Computed properties of LuMoFe (Imma)

This crystal was modelled from ScMoFe (Imma) by replacing Sc by Lu.

Method
PBEsol: plane-wave DFT (VASP), gave the structure
SevenNet-0: machine-learned potential, relaxed for itself
r2SCAN: meta-GGA DFT (VASP), at the PBEsol geometry

Computing times, on virtual CPUs of a shared AMD EPYC server
Method | k-points | One run
PBEsol (VASP) | 10×10×10 | not given
r2SCAN (VASP) | 10×10×10 | not given
SevenNet-0 | n/a | under 1 s on 1 CPU
PBEsol+DMFT (w2dynamics) | 8×8×8 | 16 min on 8 CPUs
One run is the wall time to compute the 6-atom cell from scratch, at fixed geometry with those k-points, plus any analysis of its bands, orbitals and charges, which differs between methods. DMFT's k-points and times are for primitive cells, which can have fewer atoms, and one run covers its bands and all the iterations of its loop.

The density of states is a broadened average over interpolated bands, and can be 20% or more from the value at the Fermi level itself. Bulk LuMoFe was computed with parallel spins. At its relaxed geometry under PBEsol, one antiparallel start ends about 50 meV per magnetic atom higher, and no other order was tried.

Properties
Property | PBEsol | SevenNet-0 | r2SCAN
Formation energy (eV/atom) | −0.022 | −0.122 | n/a
Spin moment per atom (μB) | 0.28 | n/a | 0.40
Volume per atom (Å³) | 16.39 | 17.60 | n/a
Bulk modulus (GPa) | n/a | 124 | n/a
Density of states at E_F (states/eV per atom) | 0.83 | n/a | 0.84

It has no band gap in PBEsol, and the states at the Fermi level are mainly Fe d and Mo d. Dynamical mean-field theory (PBEsol+DMFT in w2dynamics; U = 6.6 eV and J = 0.82 eV on Fe d; U = 3.2 eV and J = 0.53 eV on Mo d; no 4f states) describes the paramagnet at 600 K. Such results depend on U and J. The paramagnet is a Fermi liquid. It has a mass enhancement of 1.7 and unscreened d moments of up to 0.7 μB.

Stability
At 0 K, SevenNet-0 finds no imaginary vibration in a supercell of 48 atoms.

Structure
The crystal is orthorhombic (Imma). Its primitive cell in POSCAR format:
LuMoFe
1.0
-2.5636 2.6523 3.6152
2.5636 -2.6523 3.6152
2.5636 2.6523 -3.6152
Lu Fe Mo
2 2 2
Direct
0.8777 0.6277 0.25
0.1223 0.3723 0.75
0 0 0
0.5 0 0.5
0.5 0.5 0.5
0.5 0 0